Relaxed structures: NaBi

Films of NaBi with (101) faces were cut to different thicknesses. Each has the bulk's composition, and bare surfaces. Indices refer to the conventional cell of the ordered crystal (P4/mmm). On the cubic axes of the simpler crystal in which Na and Bi aren't told apart, (101) is of the type {111}. The in-plane lattice was held at the bulk's, and all atoms relaxed.

NaBi (P4/mmm), relaxed in PBE:
{"group": "P4/mmm", "cell": {"a": 3.444, "c": 4.913}, "sites": [["Bi", "1a", 0, 0, 0], ["Na", "1d", 0.5, 0.5, 0.5]]}

The (101) surface of NaBi (P4/mmm), 8.5 Å film, relaxed in PBE:
6
Lattice="6.0003 0 0 0 3.4445 0 0 0 18.6355" pbc="T T F"
Na 0.952 1.722 6.474
Bi 3.891 0 6.571
Bi 2.044 0 9.318
Na 5.044 1.722 9.318
Bi 0.197 0 12.065
Na 3.136 1.722 12.161

The (101) surface of NaBi (P4/mmm), 11.3 Å film, relaxed in PBE:
8
Lattice="6.0003 0 0 0 3.4445 0 0 0 21.4533" pbc="T T F"
Na 0.977 1.722 6.452
Bi 3.919 0 6.562
Bi 2.164 0 9.206
Na 5.139 1.722 9.34
Na 2.971 1.722 12.113
Bi 5.946 0 12.248
Bi 4.191 0 14.891
Na 1.132 1.722 15.001

The (101) surface of NaBi (P4/mmm), 14.1 Å film, relaxed in PBE:
10
Lattice="6.0003 0 0 0 3.4445 0 0 0 24.2711" pbc="T T F"
Na 0.899 1.722 6.509
Bi 3.819 0 6.586
Bi 2.106 0 9.267
Na 5.076 1.722 9.334
Bi 0.066 0 12.136
Na 3.066 1.722 12.136
Na 1.056 1.722 14.937
Bi 4.026 0 15.004
Bi 2.312 0 17.685
Na 5.232 1.722 17.762

The (101) surface of NaBi (P4/mmm), 16.9 Å film, relaxed in PBE:
12
Lattice="6.0003 0 0 0 3.4445 0 0 0 27.0889" pbc="T T F"
Na 0.979 1.722 6.441
Bi 3.919 0 6.531
Bi 2.171 0 9.21
Na 5.146 1.722 9.32
Na 3.03 1.722 12.098
Bi 0.027 0 12.191
Bi 4.126 0 14.898
Na 1.124 1.722 14.991
Na 5.008 1.722 17.769
Bi 1.983 0 17.879
Bi 0.234 0 20.558
Na 3.174 1.722 20.648
